CrMoNi6 (P21/m)

This crystal was built from MoNi3 (Pmmn) by making a 2 + 2 superlattice of Mo and Cr (010) planes.

PBE: plane-wave DFT (VASP), gave the structure
MACE-MPA-0: machine-learned potential, relaxed for itself

Computing times, on virtual CPUs of a shared server
Method | k-points | One run
PBE (VASP) | 7×7×3 | 3.9 min on 16 CPUs
MACE-MPA-0 | n/a | under 1 s on 1 CPU
One run is the wall time to compute the 16-atom cell from scratch, at fixed geometry with those k-points, plus any analysis of its bands, orbitals and charges, which differs between methods.

The density of states is a broadened average over interpolated bands, and can be 20% or more from the value at the Fermi level itself. Bulk CrMoNi6 (2 + 2 superlattice) was computed with parallel spins. At its relaxed geometry under PBE, one antiparallel start ends about 40 meV per magnetic atom lower, so the moment, gap and stability given are not the ground state's.

The crystal is monoclinic (P21/m). Its primitive cell in extended XYZ format, in Å:
16
Lattice="0 -4.1639 0 -4.4079 0 0.0029 0.0066 0 -10.0168" pbc="T T T"
Ni -3.691 -2.082 -6.263
Ni -3.689 -2.082 -1.245
Ni -0.709 0 -6.255
Ni -0.717 0 -1.256
Ni -1.449 -2.082 -9.986
Ni -1.495 -2.082 -5.042
Ni -2.904 0 -7.476
Ni -2.95 0 -2.532
Ni -0.706 0 -8.722
Ni -0.715 0 -3.796
Ni -3.684 -2.082 -8.722
Ni -3.693 -2.082 -3.796
Cr -1.509 -2.082 -7.504
Cr -2.891 0 -5.015
Mo -1.508 -2.082 -2.526
Mo -2.892 0 -9.992

Property | PBE | MACE-MPA-0
Formation energy (eV/atom) | −0.047 | −0.053
Spin moment per atom (μB) | 0.19 | n/a
Volume per atom (Å³) | 11.49 | 11.58
Bulk modulus (GPa) | n/a | 214
Density of states within 0.4 eV of E_F (states/eV per atom) | 1.10 | n/a

It has no band gap in PBE, and the states at the Fermi level are mainly Ni d and Cr d. Local-orbital AM05 in the program SIESTA disagrees on the spin moment per atom, giving 0.00 μB.

At 0 K, MACE-MPA-0 finds no imaginary vibration in a supercell of 64 atoms.